Relaxed structures: La2SbBi

Films of La2SbBi with (11-20) faces were cut to different thicknesses. Each has the bulk's composition, and bare surfaces. Indices refer to the conventional cell of the ordered crystal (R-3m). On the cubic axes of the simpler crystal in which Sb and Bi aren't told apart, (11-20) is of the type {110}. The in-plane lattice was held at the bulk's, and all atoms relaxed.

The (11-20) surface of La2SbBi (R-3m), 4.6 Å film, relaxed in PBEsol (VASP):
8
Lattice="7.9632 0.0001 0 -2.6544 7.5076 0 0 0 15.2989" pbc="T T F"
Bi -1.327 3.754 6.413
Sb 3.982 0 6.551
La 1.346 1.85 6.737
La 3.963 5.658 6.737
La 5.29 1.904 8.562
La 0.019 5.604 8.562
Sb 2.654 3.754 8.748
Bi 0 0 8.886

The (11-20) surface of La2SbBi (R-3m), 6.9 Å film, relaxed in PBEsol (VASP):
12
Lattice="7.9632 0.0001 0 -2.6544 7.5076 0 0 0 17.5978" pbc="T T F"
Bi -1.327 3.754 6.391
Sb 3.982 0 6.501
La 1.38 1.878 6.637
La 3.929 5.63 6.637
Bi 0 0 8.799
La 5.289 1.878 8.799
Sb 2.654 3.754 8.799
La 0.02 5.63 8.799
La 1.38 1.878 10.96
La 3.929 5.63 10.96
Sb 3.982 0 11.097
Bi -1.327 3.754 11.206

The (11-20) surface of La2SbBi (R-3m), 9.2 Å film, relaxed in PBEsol (VASP):
16
Lattice="7.9632 0.0001 0 -2.6544 7.5076 0 0 0 19.8967" pbc="T T F"
Bi -1.327 3.754 6.414
Sb 3.982 0 6.505
La 1.373 1.881 6.686
La 3.935 5.627 6.686
La 5.284 1.875 8.689
La 0.025 5.633 8.689
Bi 0 0 8.805
Sb 2.654 3.754 8.814
Sb 3.982 0 11.083
Bi -1.327 3.754 11.092
La 1.352 1.879 11.208
La 3.957 5.629 11.208
La 5.263 1.873 13.211
La 0.046 5.635 13.211
Sb 2.654 3.754 13.392
Bi 0 0 13.482
